Tetragonal RuCu7 from first principles

This crystal was modelled from IrCu7 (P4/mmm; itself made from PtNi3 by substitution) by replacing Ir by Ru.

How was it computed?
The geometry is from r2SCAN (500 eV cutoff) under symmetry constraints. Values from the hybrid HSE12 and PBEsol follow a separate relaxation.

Computing times, on virtual CPUs of a shared Intel Xeon server
Method | k-points | One run
r2SCAN | 11×11×6 | 2.3 min on 1 CPU
PBEsol | 11×11×6 | 96 s on 1 CPU
r2SCAN+SOC | 11×11×6 | 3.4 min on 2 CPUs
HSE12 | 9×9×5 | 2.4 min on 8 CPUs
One run is the wall time to compute the 8-atom cell from scratch, at fixed geometry with those k-points, plus any analysis of its bands, orbitals and charges, which differs between methods.

The resistivity is only the part that phonons cause in a perfect, ordered crystal, by the Boltzmann equation with harmonic phonons and no thermal expansion. In tests, half of 74 compounds measured 1.1 to 2 times r2SCAN's value, or 1.2 to 2.1 times PBEsol's, in part from their defects. A quarter measured more, carbides often several times as much, and a few about a third less than was computed. The mean over directions is the inverse of the mean conductivity, and is near a polycrystal's value. HSE12 tends to make a metal's bands too wide and its moments too large, so a GGA is often nearer to measurement. HSE12 is a refit of the screened hybrid HSE06, with more exact exchange.

Where are the atoms?
The crystal is tetragonal (P4/mmm). Its primitive cell in extended XYZ format, in Å:
8
Lattice="3.6291 0 0 0 3.6291 0 0 0 7.1719" pbc="T T T"
Cu 0 1.815 1.836
Cu 1.815 1.815 0
Cu 1.815 0 1.836
Cu 0 1.815 5.336
Cu 1.815 1.815 3.586
Cu 1.815 0 5.336
Cu 0 0 3.586
Ru 0 0 0

What does the calculation predict?
Property | r2SCAN | HSE12 | PBEsol
Formation energy (eV/atom) | 0.153 | n/a | 0.158
Volume per atom (Å³) | 11.81 | 12.23 | 11.67
Resistivity from phonons at 300 K (mean over directions), in μΩ cm | 21.29 | n/a | 20.36
Bulk modulus (GPa) | n/a | n/a | 184

It has no band gap in r2SCAN, and the states at the Fermi level are mainly Ru d and Cu d. It has none in HSE12 either.

What is known of its stability?
At 0 K, r2SCAN finds no imaginary vibration in a supercell of 256 atoms. In r2SCAN it is unstable against its elements.